Crystal record: GeTiCSn (P3m1)

GeTiCSn was modelled from GeSiCSn (P3m1; itself made from SiC by substitution) by replacing Si by Ti.

Method
PBEsol: plane-wave DFT (GPAW), gave the structure
PET-OMAD-S: machine-learned potential, relaxed for itself

Computing times, on virtual CPUs of a shared server
Method | k-points | One run
PBEsol (GPAW) | 11×11×6 | 60 s on 2 CPUs
PET-OMAD-S | n/a | under 1 s on 1 CPU
One run is the wall time to compute the 4-atom cell from scratch, at fixed geometry with those k-points, plus any analysis of its bands, orbitals and charges, which differs between methods.

The cell's proportions changed by 31% as it relaxed. A machine-learned potential finds that this structure, once disturbed, distorts and gains at least 35 meV per atom. The density of states is a broadened average over interpolated bands, and can be 20% or more from the value at the Fermi level itself. The formation energy's elemental references include diamond-cubic C. The Fermi velocity is from interpolated bands, which at times puts it 10 to 20% too low.

Structure
The crystal is trigonal (P3m1). Its primitive cell in extended XYZ format, in Å:
4
Lattice="3.3748 0 0 -1.6874 -2.9227 0 0 0 -7.366" pbc="T T T"
C 1.687 -0.974 -1.06
Ti 1.687 -0.974 -3.018
Ge 0 -1.948 -4.906
Sn 0 -1.948 -0.223

Properties
Property | Method and value
Formation energy (eV/atom) | PBEsol gives 0.474, PET-OMAD-S gives 0.448
Volume per atom (Å³) | PBEsol gives 18.16, PET-OMAD-S gives 18.18
Bulk modulus (GPa) | PET-OMAD-S gives 90
Density of states at E_F (states/eV per atom) | PBEsol gives 0.69
Mean Fermi velocity (10⁵ m/s) | PBEsol gives 2.7

It has no band gap in PBEsol, and the states at the Fermi level are mainly Ti d.

Stability
At 0 K, PET-OMAD-S finds it unstable, with imaginary vibration in a supercell of 64 atoms (down to 92i cm⁻¹). In PBEsol it is unstable against its elements.